Cs3AgBr2 (I4/mmm)

The starting structure is a calculated one from the Alexandria database (agm005755461).

Structure relaxed by HSE06 in the program VASP. Also run on that structure: PBEsol+SOC (GPAW). Relaxed separately: r2SCAN (VASP) and the machine-learned potential MACE-MPA-0.

Computing times, on virtual CPUs of a shared Intel Xeon server
Method | k-points | One run
HSE06 (VASP) | 3×3×3 | not given
r2SCAN (VASP) | 5×5×5 | not given
PBEsol+SOC (GPAW) | 5×5×5 | 11 min on 2 CPUs
rSCAN (Quantum ESPRESSO) | 5×5×5 | not given
MS0 (VASP) | 5×5×5 | not given
MACE-MPA-0 | n/a | under 1 s on 1 CPU
One run is the wall time to compute the 6-atom cell from scratch, at fixed geometry with those k-points, plus any analysis of its bands, orbitals and charges, which differs between methods. Semilocal runs correct the energies, forces and stresses of HSE06 (VASP) for a coarse k-mesh, and a single run's time leaves them out.

The formation energy's elemental references include the Br2 molecule. The HSE06 k-mesh is coarse, which can put its gap about 0.05 eV off.

The crystal is tetragonal (I4/mmm). Its primitive cell in extended XYZ format, in Å:
6
Lattice="0 -5.2867 0 -5.2867 0 0 2.6434 -2.6434 -11.2358" pbc="T T T"
Br -2.643 -2.643 -7.485
Br 0 -5.287 -3.751
Ag -2.643 -2.643 0
Cs 0 0 0
Cs -2.643 -2.643 -3.835
Cs 0 -5.287 -7.401

Property | Method and value
Band gap (eV) | HSE06 gives 2.04, r2SCAN gives 1.84, PBEsol+SOC gives 1.66
Formation energy (eV/atom) | HSE06 gives −1.261, r2SCAN gives −1.350, MACE-MPA-0 gives −1.246
Volume per atom (Å³) | HSE06 gives 52.34, r2SCAN gives 50.61, MACE-MPA-0 gives 52.76
Bulk modulus (GPa) | MACE-MPA-0 gives 6
Harmonic-mean electron mass (m_e) | r2SCAN gives 0.451
Harmonic-mean hole mass (m_e) | r2SCAN gives 0.73
Shear modulus (GPa) | MACE-MPA-0 gives 3
Debye temperature from elasticity (K) | MACE-MPA-0 gives 86
Highest TO phonon at Γ (cm⁻¹) | r2SCAN gives 72, MACE-MPA-0 gives 66

In HSE06 the gap is direct.

At 0 K, PBEsol in the program VASP finds a vibration that is very soft or unstable, though r2SCAN finds no imaginary vibration at the zone centre.